Crystal record: PbGeO4 (P-421m)

PbGeO4 was built from SnGeO4 (P-421m; itself made from GeO2 by substitution) by replacing Sn by Pb.

Our DFT code relaxed the cell in r2SCAN, with our DFT code's soft PAW datasets, plane waves to 500 eV, Gaussian smearing of 0.02 eV. That geometry also served for the hybrid HSE06 (VASP). A copy was also relaxed with PBEsol (our DFT code).

Computing times, on virtual CPUs of a shared AMD EPYC server
Method | k-points | One run
r2SCAN (our DFT code) | 6×6×4 | 37 s on 1 CPU
PBEsol (our DFT code) | 6×6×4 | 25 s on 1 CPU
HLE17 (VASP) | 6×6×4 | not given
r2SCAN+rVV10 (our DFT code) | 6×6×4 | 57 s on 2 CPUs
HSE06 (VASP) | 3×3×3 | not given
HISS (our DFT code) | 4×4×3 | 72 s on 1 CPU
One run is the wall time to compute the 12-atom cell from scratch, at fixed geometry with those k-points, plus any analysis of its bands, orbitals and charges, which differs between methods. Semilocal runs correct the energies, forces and stresses of HISS (our DFT code) for a coarse k-mesh, and a single run's time leaves them out.

Spin-orbit coupling is left out of the properties listed below, though the crystal holds Pb.

data_PbGeO4
_symmetry_space_group_name_H-M 'P-421m'
_symmetry_Int_Tables_number 113
_cell_length_a 4.681
_cell_length_b 4.681
_cell_length_c 6.306
_cell_angle_alpha 90
_cell_angle_beta 90
_cell_angle_gamma 90
loop_
_atom_site_label
_atom_site_fract_x
_atom_site_fract_y
_atom_site_fract_z
O1 0.2966 0.2034 0.4007
O2 0.1807 0.6807 0.153
Ge1 0 0.5 0.3868
Pb1 0.5 0 0.1343

Ge has 6 O at 1.90 to 1.97 Å; Pb has 6 O at 2.12 to 2.17 Å.

Property | r2SCAN | HSE06 | PBEsol
Band gap (eV) | 0.02 | 1.08 | 0.00
Formation energy (eV/atom) | −1.313 | n/a | −1.242
Volume per atom (Å³) | 11.52 | n/a | 11.64
Bulk modulus (GPa) | n/a | n/a | 167
Shear modulus (GPa) | n/a | n/a | 69
Highest TO phonon at Γ (cm⁻¹) | 752 | n/a | 720

The r2SCAN gap is so narrow that the bands may be crossed or inverted. The hybrid HISS in our DFT code disagrees on the band gap, giving 2.66 eV. BLYP in the program VASP disagrees on the volume per atom, giving 12.63 Å³.

At 0 K, r2SCAN finds no imaginary vibration at the zone centre.